Relaxed structures: ScGe

The outermost plane of Sc on both faces of a (001) film of ScGe was replaced by Y, Zr or Lu. The film has 8 atoms in its cell. They relaxed, at the in-plane lattice that an earlier step gave it.

A (001) film of ScGe, about 10 Å thick, relaxed in PBEsol:
8
Lattice="3.8488 0 0 0 3.8488 0 0 0 20.7572" pbc="T T F"
Sc 0 0 6.609
Ge 1.924 1.924 6.878
Ge 0 1.924 8.78
Sc 1.924 0 9.225
Sc 0 1.924 11.533
Ge 1.924 0 11.977
Ge 1.924 1.924 13.88
Sc 0 0 14.148

A (001) film of ScGe, about 10 Å thick, relaxed in r2SCAN:
8
Lattice="3.8488 0 0 0 3.8488 0 0 0 20.7572" pbc="T T F"
Sc 0 0 6.561
Ge 1.924 1.924 6.814
Ge 0 1.924 8.763
Sc 1.924 0 9.212
Sc 0 1.924 11.545
Ge 1.924 0 11.994
Ge 1.924 1.924 13.944
Sc 0 0 14.196

A (001) film of ScGe, about 10 Å thick, with Y for the outermost Sc, relaxed in PBEsol:
8
Lattice="3.8488 0 0 0 3.8488 0 0 0 20.5386" pbc="T T F"
Y 0 0 6.251
Ge 1.924 1.924 6.887
Ge 0 1.924 8.68
Sc 1.924 0 9.121
Sc 0 1.924 11.418
Ge 1.924 0 11.859
Ge 1.924 1.924 13.651
Y 0 0 14.288

A (001) film of ScGe, about 10 Å thick, with Y for the outermost Sc, relaxed in r2SCAN:
8
Lattice="3.8488 0 0 0 3.8488 0 0 0 20.5386" pbc="T T F"
Y 0 0 6.194
Ge 1.924 1.924 6.846
Ge 0 1.924 8.66
Sc 1.924 0 9.112
Sc 0 1.924 11.426
Ge 1.924 0 11.878
Ge 1.924 1.924 13.693
Y 0 0 14.345

A (001) film of ScGe, about 10 Å thick, with Zr for the outermost Sc, relaxed in PBEsol:
8
Lattice="3.8488 0 0 0 3.8488 0 0 0 20.5386" pbc="T T F"
Zr 0 0 6.533
Ge 1.924 1.924 6.534
Ge 0 1.924 8.667
Sc 1.924 0 9.097
Sc 0 1.924 11.442
Ge 1.924 0 11.872
Zr 0 0 14.005
Ge 1.924 1.924 14.005

A (001) film of ScGe, about 10 Å thick, with Zr for the outermost Sc, relaxed in r2SCAN:
8
Lattice="3.8488 0 0 0 3.8488 0 0 0 20.5386" pbc="T T F"
Ge 1.924 1.924 6.443
Zr 0 0 6.478
Ge 0 1.924 8.651
Sc 1.924 0 9.08
Sc 0 1.924 11.459
Ge 1.924 0 11.887
Zr 0 0 14.061
Ge 1.924 1.924 14.096

A (001) film of ScGe, about 10 Å thick, with Lu for the outermost Sc, relaxed in PBEsol:
8
Lattice="3.8488 0 0 0 3.8488 0 0 0 20.5386" pbc="T T F"
Lu 0 0 6.365
Ge 1.924 1.924 6.806
Ge 0 1.924 8.69
Sc 1.924 0 9.108
Sc 0 1.924 11.43
Ge 1.924 0 11.848
Ge 1.924 1.924 13.733
Lu 0 0 14.173

A (001) film of ScGe, about 10 Å thick, with Lu for the outermost Sc, relaxed in r2SCAN:
8
Lattice="3.8488 0 0 0 3.8488 0 0 0 20.5386" pbc="T T F"
Lu 0 0 6.322
Ge 1.924 1.924 6.738
Ge 0 1.924 8.673
Sc 1.924 0 9.095
Sc 0 1.924 11.443
Ge 1.924 0 11.866
Ge 1.924 1.924 13.801
Lu 0 0 14.217
